Relaxed structures: CsF

Biaxial strain was applied to CsF in the (001) plane. Positive strain is tensile. The atoms and the rest of the lattice relaxed, so that the only stress is the imposed one.

CsF (Fm-3m), relaxed in rev-vdW-DF2 (CP2K):
{"group": "Fm-3m", "cell": {"a": 6.051}, "sites": [["Cs", "4a", 0, 0, 0], ["F", "4b", 0, 0, 0.5]]}

CsF (Fm-3m), +1.5% biaxial strain in the (001) plane, relaxed in PBEsol (VASP):
{"group": "I4/mmm", "cell": {"a": 4.277, "c": 5.909}, "sites": [["Cs", "2a", 0, 0, 0], ["F", "2b", 0, 0, 0.5]]}

CsF (Fm-3m), +1.5% biaxial strain in the (001) plane, relaxed in rev-vdW-DF2 (CP2K):
{"group": "I4/mmm", "cell": {"a": 4.343, "c": 6.015}, "sites": [["Cs", "2a", 0, 0, 0], ["F", "2b", 0, 0, 0.5]]}

CsF (Fm-3m), +3% biaxial strain in the (001) plane, relaxed in rev-vdW-DF2 (CP2K):
{"group": "I4/mmm", "cell": {"a": 4.407, "c": 5.982}, "sites": [["Cs", "2a", 0, 0, 0], ["F", "2b", 0, 0, 0.5]]}

CsF (Fm-3m), +4.5% biaxial strain in the (001) plane, relaxed in PBEsol (VASP):
{"group": "I4/mmm", "cell": {"a": 4.404, "c": 5.826}, "sites": [["Cs", "2a", 0, 0, 0], ["F", "2b", 0, 0, 0.5]]}

CsF (Fm-3m), +4.5% biaxial strain in the (001) plane, relaxed in LDA (Quantum ESPRESSO):
{"group": "I4/mmm", "cell": {"a": 4.285, "c": 5.679}, "sites": [["Cs", "2a", 0, 0, 0], ["F", "2b", 0, 0, 0.5]]}

CsF (Fm-3m), +4.5% biaxial strain in the (001) plane, relaxed in rev-vdW-DF2 (CP2K):
{"group": "I4/mmm", "cell": {"a": 4.471, "c": 5.948}, "sites": [["Cs", "2a", 0, 0, 0], ["F", "2b", 0, 0, 0.5]]}

CsF (Fm-3m), +4.5% biaxial strain in the (001) plane, other dimensions held, relaxed in PBEsol (VASP):
{"group": "I4/mmm", "cell": {"a": 4.404, "c": 5.96}, "sites": [["Cs", "2a", 0, 0, 0], ["F", "2b", 0, 0, 0.5]]}

CsF (Fm-3m), +4.5% biaxial strain in the (001) plane, other dimensions held, relaxed in rev-vdW-DF2 (CP2K):
{"group": "I4/mmm", "cell": {"a": 4.471, "c": 6.051}, "sites": [["Cs", "2a", 0, 0, 0], ["F", "2b", 0, 0, 0.5]]}
